Relaxed structures: KLaHf2O6

In KLaHf2O6, every La atom was replaced by Al, Ti, Y or Bi. Each began in the structure of KLaHf2O6, and the atoms and the lattice relaxed within its symmetry.

KLaHf2O6 (Fm-3m), unstable to distortion according to a learned potential, relaxed in PBE:
{"group": "Fm-3m", "cell": {"a": 8.281}, "sites": [["Hf", "8c", 0.25, 0.25, 0.25], ["K", "4a", 0, 0, 0], ["La", "4b", 0, 0, 0.5], ["O", "24d", 0, 0.25, 0.25]]}

KBiHf2O6 (Fm-3m), unstable to distortion according to a learned potential, relaxed in PBE:
{"group": "Fm-3m", "cell": {"a": 8.284}, "sites": [["Bi", "4b", 0, 0, 0.5], ["Hf", "8c", 0.25, 0.25, 0.25], ["K", "4a", 0, 0, 0], ["O", "24d", 0, 0.25, 0.25]]}

KYHf2O6 (Fm-3m), held on the lattice of KLaHf2O6, relaxed in PBE:
{"group": "Fm-3m", "cell": {"a": 8.281}, "sites": [["Hf", "8c", 0.25, 0.25, 0.25], ["K", "4a", 0, 0, 0], ["O", "24d", 0, 0.25, 0.25], ["Y", "4b", 0, 0, 0.5]]}
